Relaxed structures: BSb

In a sheet of BSb, one B atom in 16 was replaced by Al or Ge. All runs used one cell of 32 atoms, in which the atoms and the in-plane lattice relaxed.

Al substituting for B in a sheet of BSb, 1 in 16, relaxed in PBE (VASP):
32
Lattice="14.936 0 0 -7.468 12.896 0 0 0 13" pbc="T T F"
Sb -5.32 11.812 5.31
Sb 5.32 11.812 5.31
Sb 7.468 8.624 5.836
B -5.568 9.709 5.994
B 5.568 9.709 5.994
Al 0 0.046 6.228
B 7.468 6.494 6.328
Sb -3.75 8.599 6.396
Sb 3.75 8.599 6.396
B -3.7 12.863 6.387
B 3.7 12.863 6.387
Sb 5.611 5.379 6.463
Sb 9.325 5.379 6.463
B 3.735 6.442 6.484
B 11.201 6.442 6.484
B -1.867 9.668 6.543
B 1.867 9.668 6.543
B 5.589 3.217 6.596
B 9.347 3.217 6.596
Sb 7.468 2.15 6.708
B 0 6.427 6.693
Sb 0 8.585 6.718
Sb 3.72 2.116 6.76
Sb 11.216 2.116 6.76
B -1.834 3.204 6.83
B 1.834 3.204 6.83
Sb -1.887 5.362 6.783
Sb 1.887 5.362 6.783
B 0 12.891 6.794
Sb -1.877 11.815 6.868
Sb 1.877 11.815 6.868
Sb 0 2.234 7.628

Ge substituting for B in a sheet of BSb, 1 in 16, spin-polarized, relaxed in PBE (VASP):
32
Lattice="14.9884 0.0029 0 -7.4917 12.9811 0 0 0 13" pbc="T T F"
Ge 14.902 0.031 5.289
Sb 3.726 2.167 6.439
Sb 7.485 2.166 6.36
B 5.602 3.246 6.385
B 9.367 3.245 6.42
Sb 5.607 5.417 6.35
Sb 9.361 5.416 6.363
B 7.484 6.506 6.395
B 7.483 0.006 6.5
B 1.842 3.269 6.499
B 3.737 6.497 6.482
B 11.23 6.497 6.505
Sb 7.48 8.67 6.468
B -5.607 9.741 6.47
B 5.585 9.754 6.528
B -3.746 12.964 6.457
Sb 11.239 2.164 6.552
B -1.865 3.268 6.553
Sb 1.871 5.419 6.622
B -0.011 6.495 6.585
Sb -3.756 8.65 6.633
Sb -0.01 8.659 6.596
Sb 3.737 8.65 6.634
B -1.884 9.741 6.567
B 1.864 9.742 6.593
Sb -1.875 11.908 6.623
B 3.735 12.96 6.568
Sb -1.893 5.419 6.664
Sb -5.626 11.902 6.739
Sb 1.855 11.91 6.665
Sb -0.005 2.17 6.898
Sb 5.615 11.902 6.948
